Relaxed structures: BaZn2Al

Films of BaZn2Al with (11-20) faces were cut to different thicknesses. Each has the bulk's composition, and bare surfaces. The in-plane lattice was held at the bulk's, and all atoms relaxed.

BaZn2Al (R3m), relaxed in vdW-DF-cx (SIESTA):
{"group": "R3m", "cell": {"a": 4.337, "c": 17.785}, "sites": [["Al", "3a", 0, 0, 0.2012], ["Ba", "3a", 0, 0, 0.0009], ["Zn", "3a", 0, 0, 0.4905], ["Zn", "3a", 0, 0, 0.8048]]}

The (11-20) surface of BaZn2Al (R3m), 4.3 Å film, relaxed in r2SCAN (VASP):
8
Lattice="6.6256 0.0337 0 -2.908 6.9742 0 0 0 15.1661" pbc="T T F"
Ba -1.451 3.582 6.245
Zn 0.489 6.991 6.421
Al 1.977 2.167 6.502
Zn 1.699 4.765 6.468
Zn 3.153 1.278 8.698
Zn 1.943 3.504 8.745
Al 0.523 5.654 8.664
Ba 0.003 0.095 8.921

The (11-20) surface of BaZn2Al (R3m), 4.3 Å film, relaxed in PBEsol (VASP):
8
Lattice="6.4976 -0.0006 0 -2.8877 6.9255 0 0 0 15.1661" pbc="T T F"
Zn 3.398 0.043 6.434
Ba 5.024 3.513 6.363
Al 1.865 2.117 6.503
Zn 1.67 4.732 6.474
Zn 3.114 1.27 8.692
Zn 1.954 3.505 8.732
Al 0.421 5.58 8.664
Ba 6.468 0.05 8.803

The (11-20) surface of BaZn2Al (R3m), 4.3 Å film, relaxed in vdW-DF-cx (SIESTA):
8
Lattice="6.4323 -0.0311 0 -2.8912 6.934 0 0 0 15.1661" pbc="T T F"
Al 1.749 2.043 6.397
Ba 4.936 3.528 6.424
Zn 3.406 0.027 6.487
Zn 1.697 4.743 6.479
Ba 6.381 0.061 8.743
Zn 3.143 1.276 8.687
Zn 1.961 3.494 8.679
Al 0.303 5.51 8.769

The (11-20) surface of BaZn2Al (R3m), 6.5 Å film, relaxed in r2SCAN (VASP):
12
Lattice="6.6256 0.0337 0 -2.908 6.9742 0 0 0 17.3322" pbc="T T F"
Ba -1.356 3.549 6.13
Al 2.068 2.212 6.382
Zn 3.456 0.067 6.581
Zn 1.784 4.768 6.558
Ba 6.536 0.06 8.666
Zn 3.345 1.552 8.666
Zn 1.477 3.284 8.666
Al 0.229 5.539 8.666
Zn 3.456 0.067 10.751
Zn 1.784 4.768 10.774
Al 2.068 2.212 10.95
Ba -1.356 3.549 11.202

The (11-20) surface of BaZn2Al (R3m), 6.5 Å film, relaxed in PBEsol (VASP):
12
Lattice="6.4976 -0.0006 0 -2.8877 6.9255 0 0 0 17.3322" pbc="T T F"
Ba -1.356 3.487 6.21
Al 1.976 2.161 6.373
Zn 3.447 0.081 6.607
Zn 1.745 4.723 6.584
Ba 6.399 0.024 8.666
Zn 3.338 1.592 8.666
Zn 1.376 3.218 8.666
Al 0.139 5.48 8.666
Zn 3.447 0.081 10.726
Zn 1.745 4.723 10.748
Al 1.976 2.161 10.959
Ba -1.356 3.487 11.122

The (11-20) surface of BaZn2Al (R3m), 6.5 Å film, relaxed in vdW-DF-cx (SIESTA):
12
Lattice="6.4323 -0.0311 0 -2.8912 6.934 0 0 0 17.3322" pbc="T T F"
Al 1.869 2.106 6.314
Ba -1.409 3.522 6.276
Zn 3.414 0.049 6.547
Zn 1.746 4.734 6.53
Ba 6.343 0.021 8.666
Zn 3.274 1.477 8.666
Zn 1.537 3.29 8.666
Al 0.106 5.476 8.666
Zn 3.414 0.049 10.785
Zn 1.746 4.734 10.803
Al 1.869 2.106 11.018
Ba -1.409 3.522 11.056

The (11-20) surface of BaZn2Al (R3m), 8.7 Å film, relaxed in r2SCAN (VASP):
16
Lattice="6.6256 0.0337 0 -2.908 6.9742 0 0 0 19.4983" pbc="T T F"
Ba -1.189 3.643 5.993
Al 2.289 2.273 6.474
Zn 3.753 0.174 6.554
Zn 1.994 4.851 6.594
Al 0.141 5.537 8.56
Zn 2.977 1.249 8.746
Zn 1.495 3.337 8.665
Ba 3.502 7.005 8.735
Ba 4.956 3.518 10.763
Zn 1.523 4.736 10.753
Zn 0.041 6.824 10.833
Al 1.595 2.05 10.938
Zn 3.448 1.364 12.904
Zn 2.299 3.662 12.944
Al 0.835 5.76 13.024
Ba 0.265 0.156 13.505

The (11-20) surface of BaZn2Al (R3m), 8.7 Å film, relaxed in PBEsol (VASP):
16
Lattice="6.4976 -0.0006 0 -2.8877 6.9255 0 0 0 19.4983" pbc="T T F"
Ba -1.193 3.571 6.066
Al 2.189 2.216 6.464
Zn 3.719 0.172 6.552
Zn 1.944 4.805 6.598
Al 0.1 5.501 8.557
Zn 2.941 1.247 8.748
Zn 1.433 3.298 8.665
Ba 6.284 0.001 8.778
Ba 4.84 3.464 10.72
Zn 1.497 4.71 10.75
Zn -0.011 6.761 10.834
Al 1.544 2.039 10.941
Zn 3.388 1.342 12.9
Zn 2.275 3.635 12.946
Al 0.745 5.679 13.034
Ba 0.251 0.108 13.432

The (11-20) surface of BaZn2Al (R3m), 8.7 Å film, relaxed in vdW-DF-cx (SIESTA):
16
Lattice="6.4323 -0.0311 0 -2.8912 6.934 0 0 0 19.4983" pbc="T T F"
Ba -1.318 3.55 6.182
Al 1.985 2.116 6.391
Zn 3.669 0.142 6.484
Zn 1.858 4.781 6.525
Al 0.083 5.493 8.577
Ba 6.265 -0.014 8.719
Zn 3.029 1.288 8.707
Zn 1.574 3.358 8.672
Ba 4.82 3.453 10.779
Zn 1.584 4.755 10.791
Zn 0.128 6.825 10.826
Al 1.528 2.026 10.921
Zn 3.303 1.314 12.973
Zn 2.223 3.609 13.015
Al 0.539 5.583 13.108
Ba 0.128 0.083 13.316
